Computed properties of Zn2Lu2AlGaSe2Te6 (P1)

Zn2Lu2AlGaSe2Te6 was derived from ZnInAlSeTe3 (P1) by replacing In by Lu, then replacing 50% of the Al by Ga in an ordered pattern.

We optimised the atoms and lattice with plane-wave HSE06 in VASP. For comparison we relaxed it with r2SCAN (VASP) and the machine-learned potential SevenNet-l3i5.

Computing times, on virtual CPUs of a shared AMD EPYC server
Method | k-points | One run
HSE06 (VASP) | 2×2×2 | 14 min on 16 CPUs
r2SCAN (VASP) | 4×4×3 | 8.2 min on 16 CPUs
HSE12 (VASP) | 2×2×2 | 6.4 min on 16 CPUs
SevenNet-l3i5 | n/a | under 1 s on 1 CPU
One run is the wall time to compute the 14-atom cell from scratch, at fixed geometry with those k-points, plus any analysis of its bands, orbitals and charges, which differs between methods. Semilocal runs correct the energies, forces and stresses of HSE06 (VASP) for a coarse k-mesh, and a single run's time leaves them out.

Spin-orbit coupling is left out of the properties listed below, though the crystal holds Te. The HSE06 k-mesh is coarse, which can put its gap about 0.1 eV off.

The crystal is triclinic (P1). Its primitive cell in POSCAR format:
Zn2Lu2AlGaSe2Te6
1.0
-3.1019 -3.0088 6.4285
-2.9656 -2.9692 -6.4472
5.9084 -5.9296 -0.0244
Ga Al Zn Se Lu Te
1 1 2 2 2 6
Direct
0.4989 0.499 0.0166
0.9996 0.9976 0.5187
0.9969 0.9984 0.0031
0.4986 0.4963 0.5021
0.6264 0.4056 0.2555
0.1228 0.9048 0.7548
0.506 0.0262 0.2577
0.006 0.5257 0.7564
0.5972 0.3492 0.7659
0.0975 0.8521 0.2662
0.6222 0.8675 0.9839
0.123 0.365 0.4857
0.1309 0.3741 0.0319
0.6325 0.8731 0.5305

Band gap (eV): HSE06 gives 1.65, r2SCAN gives 1.14
Formation energy (eV/atom): HSE06 gives −0.846, r2SCAN gives −0.828, SevenNet-l3i5 gives −0.718
Volume per atom (Å³): HSE06 gives 32.79, r2SCAN gives 32.49, SevenNet-l3i5 gives 33.10
Bulk modulus (GPa): SevenNet-l3i5 gives 27
Harmonic-mean electron mass (m_e): r2SCAN gives 0.399

In HSE06 the gap is direct in this ordered cell; the valence edge is mainly Te p. GAM in the program VASP disagrees on the harmonic-mean electron mass, giving 0.201 m_e.

At 0 K, SevenNet-l3i5 finds no imaginary vibration at the zone centre.